Relaxed structures: SnSe2O6

The amount of N in SnSe2O6 was varied, by putting it in place of one O atom (site 2 of 3) in cells of 36 and 18 atoms. In each cell the atoms and the lattice relaxed.

SnSe2O6 (P21/c), relaxed in PBEsol (VASP):
{"group": "P2_1/c", "cell": {"a": 4.809, "b": 8.595, "c": 7.015, "beta": 110.88}, "sites": [["O", "4e", 0.1579, 0.6596, 0.4279], ["O", "4e", 0.2127, 0.1492, 0.7924], ["O", "4e", 0.4139, 0.0676, 0.2569], ["Se", "4e", 0.1287, 0.1562, 0.3077], ["Sn", "2b", 0.5, 0, 0]]}

N substituting for O (site 2 of 3) in SnSe2O6 (P21/c), 4.17% N, spin-polarized, relaxed in PBEsol (VASP):
36
Lattice="2.4853 0.0117 -6.5709 9.5908 0.026 -0.0118 -4.8184 -8.6244 0.0122" pbc="T T T"
Sn 9.659 -0.003 -6.566
Sn 0.069 -8.542 -6.54
O 6.329 -7.268 -6.122
O 1.532 -7.167 -6.078
Se 1.381 -2.962 -5.301
Se 6.126 -2.88 -5.295
O 10.466 -1.292 -5.166
O 5.794 -1.184 -5.203
O -0.094 -3.809 -5.11
O 3.813 -8.006 -4.871
O 4.577 -3.512 -4.9
O -0.989 -8.007 -4.84
O 2.841 -5.551 -4.674
O 7.519 -5.553 -4.698
Se 7.093 -7.228 -4.562
Se 2.334 -7.203 -4.541
O 6.969 -2.907 -3.785
O 2.031 -2.995 -3.68
Sn -1.127 -4.31 -3.361
Sn 3.612 -4.28 -3.249
O 0.309 -5.768 -2.901
O 5.146 -5.583 -2.818
N -0.025 -3.123 -2.004
Se 0.193 -1.333 -1.993
Se 4.908 -1.329 -1.993
O 4.399 -2.984 -1.859
O 3.432 -0.513 -1.687
O 2.593 -5.009 -1.616
O 7.446 -4.829 -1.636
O 8.158 -0.849 -1.622
O 1.507 -7.401 -1.389
O -3.271 -7.253 -1.318
Se 1.053 -5.717 -1.334
Se 5.929 -5.543 -1.268
O 5.673 -1.36 -0.439
O 0.943 -1.308 -0.417

N substituting for O (site 2 of 3) in SnSe2O6 (P21/c), 8.33% N, spin-polarized, relaxed in PBEsol (VASP):
18
Lattice="-4.7802 0.0149 0.0021 -2.3074 -0.0279 -6.5313 0.027 -8.6609 -0.0459" pbc="T T T"
Sn -4.701 -8.65 -6.527
O -3.169 -7.33 -6.132
Se -3.411 -2.918 -5.324
O -4.868 -3.787 -5.082
O -3.947 -1.292 -5.08
O -5.689 -7.998 -4.829
O -2.009 -5.608 -4.693
Se -2.435 -7.278 -4.558
O -2.642 -2.991 -3.772
Sn -5.88 -4.321 -3.347
O -4.426 -5.748 -2.879
N -4.807 -3.102 -1.99
Se -4.657 -1.313 -1.938
O -2.132 -4.918 -1.652
O -1.518 -0.883 -1.588
O -3.158 -7.344 -1.411
Se -3.645 -5.67 -1.332
O -3.982 -1.249 -0.329
